Relaxed structures: In4Al3P6Sb

In In4Al3P6Sb, one P atom in 12 (site 1 of 6) was replaced by Ge or Se. All runs used one cell of 28 atoms, in which the atoms and the lattice relaxed.

In4Al3P6Sb (P1), relaxed in r2SCAN (VASP):
28
Lattice="-6.7778 2.0562 0.0118 -0.0004 8.2234 -0.0001 1.2537 -4.1116 -12.2752" pbc="T T T"
Al 1.246 0 -12.259
Al 1.246 4.112 -12.259
P 0.689 -2.055 -11.109
P 0.689 2.056 -11.109
In -1.783 -2.056 -10.414
In -1.784 2.056 -10.414
P -2.37 0 -9.03
P -2.37 4.112 -9.03
In -4.931 0 -8.807
In -4.931 4.112 -8.807
P -5.621 2.056 -7.452
P -5.622 6.168 -7.452
Al -1.188 0 -6.98
Al -1.188 4.112 -6.98
P -1.846 2.056 -5.862
P -1.846 6.167 -5.862
Al -4.202 2.056 -5.557
Al -4.202 6.168 -5.557
Sb -4.841 4.112 -4.087
Sb -4.841 8.224 -4.087
In -0.78 2.056 -3.504
In -0.78 6.168 -3.504
P -1.203 0.001 -2.038
P -1.204 4.112 -2.038
In -3.695 4.112 -1.557
In -3.696 8.223 -1.558
P -4.442 2.056 -0.263
P -4.443 6.168 -0.264

In4Al3P6Sb (P1), relaxed in PBEsol (GPAW):
28
Lattice="-6.7544 2.0504 0.0083 -0.0008 8.1991 -0.0003 1.2435 -4.0992 -12.2117" pbc="T T T"
Al 1.235 0.001 -12.196
Al 1.234 4.1 -12.197
P 0.677 -2.049 -11.048
P 0.677 2.051 -11.048
In -1.782 -2.05 -10.359
In -1.782 2.05 -10.359
P -2.371 0 -8.989
P -2.372 4.1 -8.99
In -4.916 0.001 -8.768
In -4.917 4.1 -8.769
P -5.601 2.051 -7.429
P -5.602 6.15 -7.429
Al -1.185 0 -6.94
Al -1.185 4.1 -6.94
P -1.837 2.05 -5.825
P -1.837 6.15 -5.825
Al -4.194 2.05 -5.525
Al -4.194 6.15 -5.525
Sb -4.832 4.1 -4.061
Sb -4.833 8.2 -4.061
In -0.781 2.05 -3.486
In -0.781 6.15 -3.486
P -1.204 0.001 -2.039
P -1.204 4.1 -2.039
In -3.682 4.099 -1.551
In -3.683 8.199 -1.551
P -4.418 2.05 -0.265
P -4.418 6.149 -0.265

Ge substituting for P (site 1 of 6) in In4Al3P6Sb (P1), 1 in 12, relaxed in r2SCAN (VASP):
28
Lattice="-6.8058 2.0362 0.0323 0.0063 8.1655 -0.0014 1.2931 -4.0797 -12.4271" pbc="T T T"
Al -5.507 2.025 -12.364
Al -5.512 -2.031 -12.35
P 0.745 -2.034 -11.205
P 0.743 2.04 -11.247
In -1.745 2.034 -10.592
In -1.738 -2.032 -10.53
P -2.322 4.062 -9.177
P -2.332 0.025 -9.148
In -4.892 0.001 -8.887
In -4.869 4.086 -8.937
P -5.635 6.103 -7.56
P -5.596 2.07 -7.545
Al -1.147 0.035 -7.084
Al -1.181 4.056 -7.096
P -1.837 2.043 -5.913
Ge -1.824 6.133 -5.913
Al -4.187 2.031 -5.66
Al -4.255 6.12 -5.659
Sb -4.889 4.06 -4.088
Sb -4.903 8.173 -4.081
In -0.812 2.028 -3.525
In -0.872 6.125 -3.507
P -1.197 0.006 -2.003
P -1.191 4.065 -2.018
In -3.689 4.066 -1.562
In -3.693 8.174 -1.562
P -4.458 6.117 -0.282
P -4.455 2.04 -0.233

Ge substituting for P (site 1 of 6) in In4Al3P6Sb (P1), 1 in 12, relaxed in PBEsol (GPAW):
28
Lattice="-6.7825 2.0287 0.031 0.0057 8.1336 -0.0017 1.287 -4.0635 -12.3771" pbc="T T T"
Al -5.495 -2.021 -12.298
Al -5.49 2.015 -12.315
P 0.734 2.031 -11.199
P 0.737 -2.026 -11.15
In -1.742 2.025 -10.556
In -1.733 -2.022 -10.487
P -2.331 0.027 -9.116
P -2.318 4.044 -9.149
In -4.875 0.002 -8.851
In -4.849 4.073 -8.911
P -5.574 2.066 -7.53
P -5.616 6.077 -7.544
Al -1.14 0.039 -7.056
Al -1.177 4.037 -7.067
P -1.826 2.034 -5.877
Ge -1.812 6.11 -5.876
Al -4.179 2.022 -5.633
Al -4.247 6.101 -5.632
Sb -4.877 4.046 -4.066
Sb -4.902 8.144 -4.058
In -0.807 2.018 -3.511
In -0.872 6.101 -3.481
P -1.198 0.008 -2.001
P -1.189 4.045 -2.018
In -3.676 4.047 -1.561
In -3.682 8.145 -1.563
P -4.433 6.093 -0.289
P -4.43 2.031 -0.233

Se substituting for P (site 1 of 6) in In4Al3P6Sb (P1), 1 in 12, relaxed in r2SCAN (VASP):
28
Lattice="-6.766 2.0792 -0.0043 -0.0036 8.3052 0.0073 1.2202 -4.164 -12.3671" pbc="T T T"
Al 1.205 -0.017 -12.332
Al 1.207 4.153 -12.319
P 0.667 -2.083 -11.182
P 0.665 2.065 -11.2
In -1.808 -2.081 -10.501
In -1.81 2.064 -10.519
P -2.395 0.001 -9.127
P -2.378 4.133 -9.13
In -4.959 0.004 -8.89
In -4.945 4.14 -8.91
P -5.633 2.08 -7.536
P -5.626 6.214 -7.546
Al -1.205 0.118 -7.107
Al -1.195 4.022 -7.107
P -1.872 2.071 -5.908
Se -1.85 6.221 -5.921
Al -4.23 2.086 -5.636
Al -4.326 6.208 -5.592
Sb -4.832 4.129 -4.12
Sb -4.792 8.314 -4.138
In -0.797 2.077 -3.529
In -0.683 6.231 -3.322
P -1.206 0.036 -2.015
P -1.213 4.118 -2.019
In -3.715 4.154 -1.559
In -3.712 8.309 -1.549
P -4.435 2.08 -0.273
P -4.443 6.229 -0.286

Se substituting for P (site 1 of 6) in In4Al3P6Sb (P1), 1 in 12, relaxed in PBEsol (GPAW):
28
Lattice="-6.7451 2.0732 -0.0064 -0.0047 8.2774 0.0058 1.2138 -4.148 -12.2884" pbc="T T T"
Al 1.195 -0.013 -12.257
Al 1.198 4.139 -12.245
P 0.655 -2.074 -11.113
P 0.652 2.06 -11.128
In -1.804 -2.073 -10.433
In -1.806 2.06 -10.446
P -2.397 0 -9.075
P -2.382 4.124 -9.076
In -4.932 4.128 -8.861
In -4.943 0.006 -8.843
P -5.615 2.074 -7.508
P -5.605 6.197 -7.519
Al -1.202 0.116 -7.054
Al -1.189 4.014 -7.052
P -1.863 2.067 -5.854
Se -1.836 6.202 -5.864
Al -4.222 2.083 -5.601
Al -4.318 6.188 -5.553
Sb -4.826 4.115 -4.085
Sb -4.779 8.291 -4.107
In -0.794 2.07 -3.506
In -0.679 6.209 -3.314
P -1.209 0.034 -2.02
P -1.217 4.106 -2.024
In -3.702 4.142 -1.548
In -3.7 8.28 -1.539
P -4.413 2.073 -0.274
P -4.422 6.208 -0.283
